Relaxed structures: Co2GeSi

Shear strain was applied to Co2GeSi between [001] and [010]. The strain is the decrease of the right angle between them, in hundredths of a radian. Only the atoms relaxed in the strained cells.

Co2GeSi (P21), +1.5% shear strain between [001] and [010], relaxed in PBEsol (VASP):
8
Lattice="-4.486 -0.0336 0.0002 0.0336 4.4761 0 -0.0417 -0.0003 -4.4746" pbc="T T T"
Ge -2.694 0.68 -3.762
Co -0.488 1.603 -3.817
Co -2.756 2.853 -2.854
Si -0.393 3.761 -2.936
Co -1.741 0.629 -1.619
Si -4.094 1.496 -1.54
Ge -1.806 2.928 -0.717
Co -4.006 3.818 -0.652

Co2GeSi (P21), +3% shear strain between [001] and [010], relaxed in PBEsol (VASP):
8
Lattice="-4.486 -0.0673 0.0002 0.0671 4.4761 0 -0.0417 -0.0006 -4.4746" pbc="T T T"
Ge -2.688 0.659 -3.765
Co -0.479 1.598 -3.814
Co -2.732 2.83 -2.853
Si -0.364 3.757 -2.937
Co -1.734 0.619 -1.618
Si -4.081 1.465 -1.541
Ge -1.783 2.917 -0.72
Co -3.981 3.788 -0.649

Co2GeSi (P21), +4.5% shear strain between [001] and [010], relaxed in PBEsol (VASP):
8
Lattice="-4.486 -0.1009 0.0002 0.1007 4.4761 0 -0.0417 -0.0009 -4.4746" pbc="T T T"
Ge -2.682 0.638 -3.767
Co -0.47 1.591 -3.811
Co -2.708 2.807 -2.853
Si -0.335 3.752 -2.938
Co -1.727 0.61 -1.617
Si -4.068 1.434 -1.543
Ge -1.761 2.906 -0.722
Co -3.957 3.758 -0.646
